Relaxed structures: Pb2FeNbO6

One point defect at a time was put into Pb2FeNbO6: O vacancy (next to 2 Fe); Pb vacancy; O interstitial. The perfect cell has 30 atoms. Its lattice was held, and the atoms relaxed.

Pb2FeNbO6 (Amm2), spin-polarized, not the ground state, relaxed in PBEsol:
{"group": "Amm2", "cell": {"a": 8.054, "b": 5.582, "c": 5.626}, "sites": [["Fe", "2b", 0.5, 0, 0.4984], ["Nb", "2a", 0, 0, 0.5106], ["O", "4c", 0.2445, 0, 0.4754], ["O", "4d", 0, 0.2428, 0.2295], ["O", "4e", 0.5, 0.2465, 0.2377], ["Pb", "4c", 0.2804, 0, 0.0328]]}

A neutral O vacancy (next to 2 Fe) in Pb2FeNbO6 (Amm2), 30-atom cell, spin-polarized, not the ground state, relaxed in PBEsol:
29
Lattice="0 0 -5.6259 -8.054 0 0 0 8.3731 2.8129" pbc="T T T"
Pb -5.802 0.05 -5.413
Pb -2.252 0.05 -5.413
O 0 1.315 -4.351
O -4.027 1.349 -4.313
O -6.112 5.51 -2.968
O -1.942 5.51 -2.968
Nb 0 0.011 -2.75
Fe -4.027 5.595 -2.836
Nb 0 5.599 -2.754
Pb -5.819 2.923 -2.643
Pb -2.235 2.923 -2.643
O 0 1.411 -1.517
O -4.027 4.126 -1.512
O 0 4.1 -1.537
O -4.027 6.91 -1.502
O 0 6.987 -1.491
O -6.063 2.709 -0.173
O -1.991 2.709 -0.173
O -6.07 8.354 -0.101
O -1.984 8.354 -0.101
Nb 0 2.784 0.042
Fe -4.027 2.863 0.049
Fe -4.027 8.319 -0.047
Pb -5.796 5.663 0.187
Pb -2.258 5.663 0.187
O 0 4.173 1.292
O 0 6.912 1.29
O -4.027 4.305 1.37
O -4.027 7.008 1.385

A neutral Pb vacancy in Pb2FeNbO6 (Amm2), 30-atom cell, spin-polarized, not the ground state, relaxed in PBEsol:
29
Lattice="0 0 -5.6259 -8.054 0 0 0 8.3731 2.8129" pbc="T T T"
Pb -5.654 0 -5.555
O -7.994 1.353 -4.29
O -4.072 1.43 -4.233
O -1.97 5.503 -2.978
O -6.067 5.57 -2.977
O -5.834 0 -2.867
Fe -4.067 0 -2.812
O -2.114 0 -2.831
Nb -0.273 0 -2.78
Fe -3.991 5.683 -2.772
Nb -0.008 5.633 -2.749
Pb -5.849 2.801 -2.626
Pb -2.278 2.881 -2.641
O -8.014 1.42 -1.562
O -3.998 4.198 -1.561
O -8.035 4.169 -1.544
O -7.994 7.02 -1.477
O -4.067 1.44 -1.443
O -4.072 6.943 -1.42
O -6.067 2.803 -0.164
O -1.97 2.87 -0.165
Fe -3.991 2.69 0.041
Nb -0.008 2.74 0.064
Pb -2.278 5.492 0.172
Pb -5.849 5.572 0.187
O -8.035 4.204 1.269
O -3.998 4.175 1.252
O -8.014 6.953 1.251
O -4.067 6.933 1.37

A neutral O interstitial in Pb2FeNbO6 (Amm2), 30-atom cell, spin-polarized, not the ground state, relaxed in PBEsol:
31
Lattice="0 0 -5.6259 -8.054 0 0 0 8.3731 2.8129" pbc="T T T"
Pb -2.438 0.006 -5.493
Pb -6.053 0.121 -5.429
O -7.872 1.372 -4.32
O -4.015 1.417 -4.05
O -8.044 3.987 -4.005
O -6.048 5.631 -3.038
Nb -0.033 5.831 -2.977
Fe -4.145 5.598 -2.885
Pb -6.287 2.828 -2.797
Pb -2.404 2.826 -2.797
Fe -4.146 0.052 -2.706
O -1.904 5.71 -2.712
O -6.044 0.01 -2.558
O -8.04 1.659 -1.59
O -4.015 4.227 -1.541
O -7.598 7.011 -1.391
O -4.095 7.005 -1.396
O -3.92 1.423 -1.334
O -7.873 4.273 -1.272
Pb -6.051 5.529 -0.165
Pb -2.437 5.641 -0.1
O -1.906 8.306 -0.069
O -5.88 2.823 0.017
Fe -4.094 2.824 0.016
O -2.067 2.822 0.016
Nb -0.167 2.824 0.016
Nb -0.034 8.192 0.194
O -0.126 6.193 0.69
O -3.92 4.225 1.368
O -3.912 7.009 1.422
O -0.127 7.829 2.153
